Relaxed structures: Gd4TiO4Se4

The amount of Cl in Gd4TiO4Se4 was varied, by putting it in place of one Se atom (6-fold site) in cells of 26 and 13 atoms. In each cell the atoms and the lattice relaxed.

Gd4TiO4Se4 (C2/m), spin-polarized, relaxed in PBEsol (doubtful):
{"group": "C2/m", "cell": {"a": 15.717, "b": 3.725, "c": 9.595, "beta": 117.94}, "sites": [["Gd", "4i", 0.0246, 0.5, 0.3315], ["Gd", "4i", 0.2231, 0, 0.3247], ["O", "4i", 0.0517, 0, 0.2219], ["O", "4i", 0.1828, 0.5, 0.4102], ["Se", "4i", 0.1158, 0, 0.6324], ["Se", "4i", 0.122, 0.5, 0.0168], ["Ti", "2a", 0, 0, 0]]}

Cl substituting for Se (6-fold site) in Gd4TiO4Se4 (C2/m), 12.5% Cl, spin-polarized, relaxed in PBEsol:
26
Lattice="0.0048 -7.4636 -0.0011 7.8395 -1.8709 -0.0208 3.3194 1.865 8.4475" pbc="T T T"
Ti 7.796 -5.55 0.01
Se 1.841 -5.589 0.198
Se 1.874 -1.878 0.188
O 7.59 -5.587 1.895
O 7.643 -1.889 1.878
Gd 6.761 -7.498 2.745
Gd 1.997 -3.711 2.712
Gd 2.013 -0.02 2.708
Gd 6.72 -3.709 2.785
Cl 4.287 -5.589 2.946
Se 4.369 -1.861 3.13
O 8.877 -7.471 3.433
O 8.846 -3.734 3.451
O 2.361 -3.746 4.963
O 2.365 0.013 4.959
Se 6.728 -5.603 5.205
Se 6.836 -1.874 5.335
Gd 9.164 -7.474 5.702
Gd 9.164 -3.734 5.701
Gd 4.468 -0.037 5.723
Gd 4.453 -3.7 5.77
O 3.56 -5.614 6.557
O 3.523 -1.853 6.586
Se 9.301 -5.614 8.247
Se 9.266 -1.862 8.263
Ti 3.322 1.815 8.443

Cl substituting for Se (6-fold site) in Gd4TiO4Se4 (C2/m), 25% Cl, spin-polarized, relaxed in PBEsol:
13
Lattice="0 -3.7608 0 -7.7135 1.8804 0.0907 -3.1917 1.8804 -8.5171" pbc="T T T"
Ti -3.262 1.88 -8.471
Se -9.089 1.88 -8.155
O -3.485 -1.88 -6.553
Gd -8.994 0 -5.702
Gd -4.334 0 -5.719
Cl -6.692 1.88 -5.586
O -2.216 0 -5.019
O -8.519 0 -3.454
Se -4.308 -1.88 -3.23
Gd -1.881 0 -2.762
Gd -6.5 0 -2.456
O -7.448 1.88 -1.766
Se -1.896 -1.88 -0.201
